Computed properties of HfVPtS6 (Cm)

HfVPtS6 was derived from HfZrPtSe6 (Cm; itself made from PtSe2 by substitution) by replacing Se by S, then replacing Zr by V.

The geometry is from r2SCAN+rVV10 (our DFT code, 500 eV cutoff) under symmetry constraints. Single-point runs followed with the hybrid HSE06 (VASP). Values from rVV10 (our DFT code) follow a separate relaxation.

Computing times, on virtual CPUs of a shared AMD EPYC server
Method | k-points | One run
r2SCAN+rVV10 (our DFT code) | 7×7×3 | 81 s on 2 CPUs
r2SCAN+rVV10 (VASP) | 7×7×3 | not given
rVV10 (our DFT code) | 7×7×3 | 94 s on 1 CPU
r2SCAN (our DFT code) | 7×7×3 | 3.5 min on 2 CPUs
HISS (our DFT code) | 4×4×2 | 3.7 min on 2 CPUs
HSE06 (VASP) | 5×5×2 | not given
One run is the wall time to compute the 9-atom cell from scratch, at fixed geometry with those k-points, plus any analysis of its bands, orbitals and charges, which differs between methods. Semilocal runs correct the energies, forces and stresses of HSE06 (VASP) for a coarse k-mesh, and a single run's time leaves them out.

Spin-orbit coupling is left out of the properties listed below, though the crystal holds Pt. The formation energy's elemental references include the S8 molecule. The HSE06 k-mesh is coarse, which can put its gap about 0.1 eV off. Bulk HfVPtS6 was computed with parallel spins. At its relaxed geometry under rVV10, one antiparallel start ends within 15 meV per magnetic atom, so the true order is left open.

The crystal is monoclinic (Cm). Its primitive cell in POSCAR format:
HfVPtS6
1.0
6.5657 -1.7402 -0.1591
6.5657 1.7402 -0.1591
-2.1516 0 7.8566
S V Hf Pt
6 1 1 1
Direct
0.1955 0.1955 0.1268
0.8192 0.8192 0.8544
0.5173 0.5173 0.8202
0.1447 0.1447 0.5423
0.8649 0.8649 0.4807
0.4662 0.4662 0.1925
0.3295 0.3295 0.6515
0.6614 0.6614 0.3222
0.0012 0.0012 0.0095

Band gap (eV): r2SCAN+rVV10 gives 0.09, HSE06 gives 0.92
Formation energy (eV/atom): r2SCAN+rVV10 gives −1.106, rVV10 gives −0.984
Spin moment per atom (μB): r2SCAN+rVV10 gives 0.11, HSE06 gives 0.11, rVV10 gives 0.11
Volume per atom (Å³): r2SCAN+rVV10 gives 19.82, rVV10 gives 20.20

The r2SCAN+rVV10 gap is so narrow that the bands may be crossed or inverted. The hybrid HISS in our DFT code disagrees on the band gap, giving 1.40 eV.

At 0 K, rVV10 finds no imaginary vibration at the zone centre.